LuFCl2 (C2/c)

LuFCl2 was built from TbFCl2 (C2/c) by replacing Tb by Lu.

Method
PBEsol: plane-wave DFT (our DFT code), gave the structure
HSE06: hybrid DFT (our DFT code), relaxed for itself
SevenNet-0: machine-learned potential, relaxed for itself

Computing times, on virtual CPUs of a shared AMD EPYC server
Method | k-points | One run
PBEsol (our DFT code) | 5×5×4 | 26 s on 1 CPU
TASK (VASP) | 5×5×4 | not given
SCAN0 (VASP) | 3×3×2 | not given
HSE06 (our DFT code) | 3×3×3 | 43 s on 4 CPUs
HSE06 (VASP) | 3×3×3 | not given
SevenNet-0 | n/a | under 1 s on 1 CPU
One run is the wall time to compute the 8-atom cell from scratch, at fixed geometry with those k-points, plus any analysis of its bands, orbitals and charges, which differs between methods. Semilocal runs correct the energies, forces and stresses of HSE06 (our DFT code) and HSE06 (VASP) for a coarse k-mesh, and a single run's time leaves them out.

The HSE06 k-mesh is coarse, which can put its gap about 0.05 eV off.

Structure
The crystal is monoclinic (C2/c). Its primitive cell in JSON:
{"lattice_angstrom": [[4.3173, -2.8361, 0.0088], [4.3173, 2.8361, 0.0088], [-2.2099, 0.0, 6.2283]], "species": ["F", "F", "Cl", "Cl", "Cl", "Cl", "Lu", "Lu"], "fractional": [[0.0, 0.0, 0.0], [0.0, 0.0, 0.5], [0.7189, 0.6573, 0.6074], [0.2811, 0.3427, 0.3926], [0.3427, 0.2811, 0.8926], [0.6573, 0.7189, 0.1074], [0.7662, 0.2338, 0.25], [0.2338, 0.7662, 0.75]]}

Stability
At 0 K, PBEsol finds no imaginary vibration at the zone centre.

Properties
Band gap (eV): PBEsol gives 4.86, HSE06 gives 6.40
Formation energy (eV/atom): PBEsol gives −2.853, HSE06 gives −2.993, SevenNet-0 gives −2.871
Volume per atom (Å³): PBEsol gives 19.08, HSE06 gives 19.83, SevenNet-0 gives 19.76
Bulk modulus (GPa): PBEsol gives 67, SevenNet-0 gives 60

In PBEsol the gap is direct; the valence edge is mainly Cl p; the conduction edge is mainly Lu d. r2SCAN in the program VASP has no result, as it failed a test of convergence. r2SCAN in our DFT code has no result, as it didn't converge within the allowed steps.